Crystal record: Ir2PtNi (P3m1)

This crystal was derived from Ru2PtNi (P3m1; itself made from Ru by substitution) by replacing Ru by Ir.

Method
Structure relaxed by PBEsol in the program VASP. Also run on that structure: r2SCAN (Quantum ESPRESSO). Relaxed separately: the machine-learned potential PET-OMat-S.

Computing times, on virtual CPUs of a shared Intel Xeon server
Method | k-points | One run
PBEsol (VASP) | 15×15×4 | not given
r2SCAN (Quantum ESPRESSO) | 15×15×4 | 15 min on 4 CPUs
PET-OMat-S | n/a | under 1 s on 1 CPU
One run is the wall time to compute the 4-atom cell from scratch, at fixed geometry with those k-points, plus any analysis of its bands, orbitals and charges, which differs between methods.

The properties listed below are for a state with no moment on Ni. The Fermi velocity is from interpolated bands, which at times puts it 10 to 20% too low. The density of states is a broadened average over interpolated bands, and can be 20% or more from the value at the Fermi level itself.

Structure
The crystal is trigonal, P3m1 (No. 156), with a = 2.703 Å, c = 8.586 Å. Its sites are Ni 1c (2/3, 1/3, 0.381); Ir 1b (1/3, 2/3, 0.615), 1c (2/3, 1/3, 0.868); Pt 1b (1/3, 2/3, 0.136).

Properties
Property | PBEsol | PET-OMat-S | r2SCAN
Formation energy (eV/atom) | 0.071 | 0.058 | n/a
Volume per atom (Å³) | 13.58 | 14.06 | n/a
Bulk modulus (GPa) | n/a | 268 | n/a
Density of states at E_F (states/eV per atom) | 1.48 | n/a | 1.36
Mean Fermi velocity (10⁵ m/s) | 3.1 | n/a | 3.4

It has no band gap in PBEsol, and the states at the Fermi level are mainly Ir d, Ni d and Pt d.

Stability
At 0 K, PET-OMat-S finds no imaginary vibration in a supercell of 64 atoms. In PBEsol it is unstable against its elements.